Relaxed structures: MgLaZnIn2

One point defect at a time was put into MgLaZnIn2: Mg vacancy; Zn vacancy; In vacancy. The perfect cell has 25 atoms. Its lattice was held, and the atoms relaxed.

A neutral Mg vacancy in MgLaZnIn2 (I-4m2), 25-atom cell, relaxed in r2SCAN:
{"group": "I-4", "cell": {"a": 10.131, "c": 12.056}, "sites": [["In", "4f", 0, 0.5, 0.1314], ["In", "8g", 0.0788, 0.1556, 0.8905], ["In", "8g", 0.0933, 0.1979, 0.6464], ["La", "2d", 0, 0.5, 0.75], ["La", "8g", 0.1063, 0.2075, 0.2562], ["Mg", "8g", 0.1102, 0.7032, 0.5039], ["Zn", "2b", 0, 0, 0.5], ["Zn", "8g", 0.1062, 0.6904, 0.9953]]}

A neutral Mg vacancy in MgLaZnIn2 (I-4m2), 25-atom cell, relaxed in PBEsol:
{"group": "I-4", "cell": {"a": 10.008, "c": 11.976}, "sites": [["In", "4f", 0, 0.5, 0.1316], ["In", "8g", 0.0776, 0.1508, 0.8938], ["In", "8g", 0.0932, 0.1959, 0.65], ["La", "2d", 0, 0.5, 0.75], ["La", "8g", 0.1074, 0.2089, 0.2554], ["Mg", "8g", 0.1101, 0.7044, 0.5051], ["Zn", "2b", 0, 0, 0.5], ["Zn", "8g", 0.1076, 0.6875, 0.9929]]}

A neutral Zn vacancy in MgLaZnIn2 (I-4m2), 25-atom cell, relaxed in r2SCAN:
{"group": "I-4", "cell": {"a": 10.131, "c": 12.056}, "sites": [["In", "4e", 0, 0, 0.116], ["In", "8g", 0.0925, 0.6845, 0.3833], ["In", "8g", 0.0996, 0.7014, 0.6143], ["La", "2b", 0, 0, 0.5], ["La", "8g", 0.103, 0.7029, 0.9942], ["Mg", "2d", 0, 0.5, 0.75], ["Mg", "8g", 0.0995, 0.2, 0.2503], ["Zn", "8g", 0.1046, 0.1991, 0.7466]]}

A neutral Zn vacancy in MgLaZnIn2 (I-4m2), 25-atom cell, relaxed in PBEsol:
{"group": "I-4", "cell": {"a": 10.008, "c": 11.976}, "sites": [["In", "4e", 0, 0, 0.1157], ["In", "8g", 0.083, 0.6611, 0.3678], ["In", "8g", 0.0955, 0.6962, 0.6028], ["La", "2b", 0, 0, 0.5], ["La", "8g", 0.1082, 0.7076, 0.9941], ["Mg", "2d", 0, 0.5, 0.75], ["Mg", "8g", 0.1077, 0.1877, 0.256], ["Zn", "8g", 0.1069, 0.2024, 0.7453]]}

A neutral In vacancy in MgLaZnIn2 (I-4m2), 25-atom cell, relaxed in r2SCAN:
24
Lattice="2.2653 -6.7958 6.0278 6.7958 2.2653 6.0278 -6.7958 -2.2653 6.0278" pbc="T T T"
Zn 0.041 -2.154 2.994
Mg 2.265 0 2.989
La -6.714 -2.315 6.045
La -2.347 -2.216 6.045
La 2.268 -2.159 6.161
In 0 -4.531 6.757
In -4.515 -4.653 7.423
In 4.515 -4.408 7.423
In 4.568 -0.048 7.563
Mg -0.036 -6.542 8.932
Zn 2.167 -4.594 8.89
Zn -2.167 -4.467 8.89
Mg 0.036 -2.52 8.932
Zn 2.265 0 9.073
Mg 5.222 -2.29 9.441
In -2.481 -6.717 10.534
In 2.481 -2.344 10.534
In 2.213 -6.78 10.692
In -2.213 -2.281 10.692
La 0 -4.531 12.072
La 4.528 -4.637 12.189
In 2.228 -6.747 13.591
Zn -0.041 -6.907 15.049
Mg 1.574 -4.506 15.469

A neutral In vacancy in MgLaZnIn2 (I-4m2), 25-atom cell, relaxed in PBEsol:
24
Lattice="2.2379 -6.7138 5.9882 6.7138 2.2379 5.9882 -6.7138 -2.2379 5.9882" pbc="T T T"
Zn 0.044 -2.12 3.009
Mg 2.238 0 2.968
La -2.338 -2.176 5.994
La 2.234 -2.116 6.112
In 0 -4.476 6.597
In -4.464 -4.624 7.375
In 4.464 -4.328 7.375
In 4.515 -0.064 7.527
Mg -0.025 -6.438 8.84
Zn 2.142 -4.541 8.804
Zn -2.142 -4.41 8.804
Mg 0.025 -2.514 8.84
Zn 2.238 0 9.036
Mg 5.16 -2.262 9.432
In -2.433 -6.617 10.47
In 2.433 -2.334 10.47
In 2.178 -6.677 10.641
In -2.178 -2.274 10.641
La 0 -4.476 11.996
La 0.1 -0.062 11.982
La 4.48 -4.598 12.1
In 2.199 -6.65 13.515
Zn -0.044 -6.832 14.985
Mg 1.554 -4.451 15.42
